Relaxed structures: CaFe2C2

Hydrostatic pressure was applied to CaFe2C2. The atoms and the lattice relaxed at each pressure.

CaFe2C2 (I4/mmm), relaxed in PBEsol (GPAW):
{"group": "I4/mmm", "cell": {"a": 3.462, "c": 9.679}, "sites": [["C", "4e", 0, 0, 0.3312], ["Ca", "2a", 0, 0, 0], ["Fe", "4d", 0, 0.5, 0.25]]}

CaFe2C2 (I4/mmm), relaxed in r2SCAN-L (VASP):
{"group": "I4/mmm", "cell": {"a": 3.474, "c": 9.758}, "sites": [["C", "4e", 0, 0, 0.3304], ["Ca", "2a", 0, 0, 0], ["Fe", "4d", 0, 0.5, 0.25]]}

CaFe2C2 (I4/mmm), at 2 GPa, relaxed in r2SCAN (VASP):
{"group": "I4/mmm", "cell": {"a": 3.453, "c": 9.719}, "sites": [["C", "4e", 0, 0, 0.3304], ["Ca", "2a", 0, 0, 0], ["Fe", "4d", 0, 0.5, 0.25]]}

CaFe2C2 (I4/mmm), at 2 GPa, relaxed in PBEsol (GPAW):
{"group": "I4/mmm", "cell": {"a": 3.451, "c": 9.592}, "sites": [["C", "4e", 0, 0, 0.3326], ["Ca", "2a", 0, 0, 0], ["Fe", "4d", 0, 0.5, 0.25]]}

CaFe2C2 (I4/mmm), at 2 GPa, relaxed in r2SCAN-L (VASP):
{"group": "I4/mmm", "cell": {"a": 3.461, "c": 9.672}, "sites": [["C", "4e", 0, 0, 0.3317], ["Ca", "2a", 0, 0, 0], ["Fe", "4d", 0, 0.5, 0.25]]}

CaFe2C2 (I4/mmm), at 4 GPa, relaxed in r2SCAN (VASP):
{"group": "I4/mmm", "cell": {"a": 3.442, "c": 9.64}, "sites": [["C", "4e", 0, 0, 0.3315], ["Ca", "2a", 0, 0, 0], ["Fe", "4d", 0, 0.5, 0.25]]}

CaFe2C2 (I4/mmm), at 4 GPa, relaxed in PBEsol (GPAW):
{"group": "I4/mmm", "cell": {"a": 3.44, "c": 9.51}, "sites": [["C", "4e", 0, 0, 0.3339], ["Ca", "2a", 0, 0, 0], ["Fe", "4d", 0, 0.5, 0.25]]}

CaFe2C2 (I4/mmm), at 4 GPa, relaxed in r2SCAN-L (VASP):
{"group": "I4/mmm", "cell": {"a": 3.45, "c": 9.592}, "sites": [["C", "4e", 0, 0, 0.3329], ["Ca", "2a", 0, 0, 0], ["Fe", "4d", 0, 0.5, 0.25]]}

CaFe2C2 (I4/mmm), at 6 GPa, relaxed in r2SCAN (VASP):
{"group": "I4/mmm", "cell": {"a": 3.432, "c": 9.564}, "sites": [["C", "4e", 0, 0, 0.3326], ["Ca", "2a", 0, 0, 0], ["Fe", "4d", 0, 0.5, 0.25]]}

CaFe2C2 (I4/mmm), at 6 GPa, relaxed in PBEsol (GPAW):
{"group": "I4/mmm", "cell": {"a": 3.429, "c": 9.433}, "sites": [["C", "4e", 0, 0, 0.3351], ["Ca", "2a", 0, 0, 0], ["Fe", "4d", 0, 0.5, 0.25]]}

CaFe2C2 (I4/mmm), at 6 GPa, relaxed in r2SCAN-L (VASP):
{"group": "I4/mmm", "cell": {"a": 3.439, "c": 9.517}, "sites": [["C", "4e", 0, 0, 0.3341], ["Ca", "2a", 0, 0, 0], ["Fe", "4d", 0, 0.5, 0.25]]}
